Relaxed structures: Hg

Films of Hg with (11-20) faces were cut to different thicknesses. Each has the bulk's composition, and bare surfaces. The in-plane lattice was held at the bulk's, and all atoms relaxed.

Hg (P63/mmc), relaxed in PBEsol (Quantum ESPRESSO) (doubtful):
{"group": "P6_3/mmc", "cell": {"a": 3.195, "c": 5.409}, "sites": [["Hg", "2c", "1/3", "2/3", 0.25]]}

Hg (P63/mmc), relaxed in r2SCAN+D3(BJ)-ATM (our DFT code):
{"group": "P6_3/mmc", "cell": {"a": 3.312, "c": 5.498}, "sites": [["Hg", "2c", "1/3", "2/3", 0.25]]}

The (11-20) surface of Hg (P63/mmc), 6.5 Å film, relaxed in PBEsol (Quantum ESPRESSO):
8
Lattice="5.4086 0 0 0 5.5351 0 0 0 17.8658" pbc="T T F"
Hg 4.056 0.962 6.671
Hg 1.352 4.573 6.671
Hg 1.352 1.802 7.971
Hg 4.056 3.733 7.971
Hg 4.056 0.965 9.895
Hg 1.352 4.57 9.895
Hg 1.352 1.805 11.195
Hg 4.056 3.73 11.195

The (11-20) surface of Hg (P63/mmc), 6.5 Å film, relaxed in r2SCAN+D3(BJ)-ATM (our DFT code):
8
Lattice="5.5014 0 0 0 5.736 0 0 0 17.8658" pbc="T T F"
Hg 4.126 1.015 6.393
Hg 1.375 4.721 6.393
Hg 1.375 1.869 8.001
Hg 4.126 3.867 8.001
Hg 4.126 0.999 9.864
Hg 1.375 4.737 9.864
Hg 1.375 1.853 11.473
Hg 4.126 3.882 11.473

The (11-20) surface of Hg (P63/mmc), 6.5 Å film, relaxed in LDA (SIESTA):
8
Lattice="5.0251 0 0 0 5.121 0 0 0 17.8658" pbc="T T F"
Hg 3.769 0.793 6.765
Hg 1.256 4.328 6.765
Hg 1.256 1.774 8.115
Hg 3.769 3.347 8.115
Hg 3.769 0.787 9.751
Hg 1.256 4.334 9.751
Hg 1.256 1.767 11.101
Hg 3.769 3.354 11.101

The (11-20) surface of Hg (P63/mmc), 11.4 Å film, relaxed in PBEsol (Quantum ESPRESSO) (doubtful):
14
Lattice="5.4086 0 0 0 5.5351 0 0 0 22.7316" pbc="T T F"
Hg 4.056 0.97 6.568
Hg 1.352 4.565 6.568
Hg 1.352 1.757 8.013
Hg 4.056 3.778 8.013
Hg 4.056 1.139 9.77
Hg 1.352 4.396 9.77
Hg 1.352 1.603 11.366
Hg 4.056 3.932 11.366
Hg 4.056 1.139 12.962
Hg 1.352 4.396 12.962
Hg 1.352 1.757 14.718
Hg 4.056 3.778 14.718
Hg 4.056 0.97 16.163
Hg 1.352 4.565 16.163

The (11-20) surface of Hg (P63/mmc), 11.4 Å film, relaxed in r2SCAN+D3(BJ)-ATM (our DFT code):
14
Lattice="5.5014 0 0 0 5.736 0 0 0 22.7316" pbc="T T F"
Hg 4.126 1.003 6.24
Hg 1.375 4.733 6.24
Hg 1.375 1.849 7.879
Hg 4.126 3.887 7.879
Hg 4.126 1.067 9.663
Hg 1.375 4.669 9.663
Hg 1.375 1.782 11.366
Hg 4.126 3.954 11.366
Hg 4.126 1.067 13.069
Hg 1.375 4.669 13.069
Hg 1.375 1.849 14.853
Hg 4.126 3.887 14.853
Hg 4.126 1.003 16.491
Hg 1.375 4.733 16.491

The (11-20) surface of Hg (P63/mmc), 11.4 Å film, relaxed in LDA (SIESTA):
14
Lattice="5.0251 0 0 0 5.121 0 0 0 22.7316" pbc="T T F"
Hg 3.769 0.777 6.912
Hg 1.256 4.344 6.912
Hg 1.256 1.768 8.317
Hg 3.769 3.353 8.317
Hg 3.769 0.824 9.885
Hg 1.256 4.297 9.885
Hg 1.256 1.738 11.366
Hg 3.769 3.383 11.366
Hg 3.769 0.824 12.846
Hg 1.256 4.297 12.846
Hg 1.256 1.768 14.415
Hg 3.769 3.353 14.415
Hg 3.769 0.777 15.82
Hg 1.256 4.344 15.82

The (11-20) surface of Hg (P63/mmc), 16.2 Å film, relaxed in PBEsol (Quantum ESPRESSO) (doubtful):
20
Lattice="5.4086 0 0 0 5.5351 0 0 0 27.5974" pbc="T T F"
Hg 4.056 0.874 6.495
Hg 1.352 4.661 6.495
Hg 1.352 1.832 7.973
Hg 4.056 3.703 7.973
Hg 4.056 1.077 9.739
Hg 1.352 4.458 9.739
Hg 1.352 1.621 11.316
Hg 4.056 3.914 11.316
Hg 4.056 1.183 12.993
Hg 1.352 4.352 12.993
Hg 1.352 1.584 14.604
Hg 4.056 3.951 14.604
Hg 4.056 1.146 16.281
Hg 1.352 4.389 16.281
Hg 1.352 1.69 17.858
Hg 4.056 3.845 17.858
Hg 4.056 0.936 19.624
Hg 1.352 4.599 19.624
Hg 1.352 1.894 21.103
Hg 4.056 3.641 21.103

The (11-20) surface of Hg (P63/mmc), 16.2 Å film, relaxed in r2SCAN+D3(BJ)-ATM (our DFT code):
20
Lattice="5.5014 0 0 0 5.736 0 0 0 27.5974" pbc="T T F"
Hg 4.126 1.009 6.197
Hg 1.375 4.727 6.197
Hg 1.375 1.833 7.813
Hg 4.126 3.903 7.813
Hg 4.126 1.104 9.608
Hg 1.375 4.632 9.608
Hg 1.375 1.723 11.26
Hg 4.126 4.013 11.26
Hg 4.126 1.161 12.971
Hg 1.375 4.575 12.971
Hg 1.375 1.707 14.627
Hg 4.126 4.029 14.627
Hg 4.126 1.145 16.337
Hg 1.375 4.591 16.337
Hg 1.375 1.764 17.99
Hg 4.126 3.972 17.99
Hg 4.126 1.035 19.784
Hg 1.375 4.701 19.784
Hg 1.375 1.859 21.4
Hg 4.126 3.877 21.4

The (11-20) surface of Hg (P63/mmc), 21.1 Å film, relaxed in PBEsol (Quantum ESPRESSO) (doubtful):
26
Lattice="5.4086 0 0 0 5.5351 0 0 0 32.4631" pbc="T T F"
Hg 4.056 0.938 6.542
Hg 1.352 4.597 6.542
Hg 1.352 1.77 8.013
Hg 4.056 3.765 8.013
Hg 4.056 1.145 9.755
Hg 1.352 4.39 9.755
Hg 1.352 1.564 11.325
Hg 4.056 3.971 11.325
Hg 4.056 1.251 12.975
Hg 1.352 4.284 12.975
Hg 1.352 1.484 14.596
Hg 4.056 4.051 14.596
Hg 4.056 1.313 16.232
Hg 1.352 4.222 16.232
Hg 1.352 1.484 17.867
Hg 4.056 4.051 17.867
Hg 4.056 1.251 19.488
Hg 1.352 4.284 19.488
Hg 1.352 1.564 21.138
Hg 4.056 3.971 21.138
Hg 4.056 1.145 22.708
Hg 1.352 4.39 22.708
Hg 1.352 1.77 24.45
Hg 4.056 3.765 24.45
Hg 4.056 0.938 25.921
Hg 1.352 4.597 25.921

The (11-20) surface of Hg (P63/mmc), 21.1 Å film, relaxed in r2SCAN+D3(BJ)-ATM (our DFT code):
26
Lattice="5.5014 0 0 0 5.736 0 0 0 32.4631" pbc="T T F"
Hg 4.126 0.987 6.072
Hg 1.375 4.749 6.072
Hg 1.375 1.861 7.711
Hg 4.126 3.875 7.711
Hg 4.126 1.057 9.479
Hg 1.375 4.679 9.479
Hg 1.375 1.763 11.153
Hg 4.126 3.973 11.153
Hg 4.126 1.141 12.854
Hg 1.375 4.595 12.854
Hg 1.375 1.697 14.543
Hg 4.126 4.039 14.543
Hg 4.126 1.183 16.232
Hg 1.375 4.553 16.232
Hg 1.375 1.697 17.921
Hg 4.126 4.039 17.921
Hg 4.126 1.141 19.609
Hg 1.375 4.595 19.609
Hg 1.375 1.763 21.31
Hg 4.126 3.973 21.31
Hg 4.126 1.057 22.984
Hg 1.375 4.679 22.984
Hg 1.375 1.861 24.752
Hg 4.126 3.875 24.752
Hg 4.126 0.987 26.391
Hg 1.375 4.749 26.391
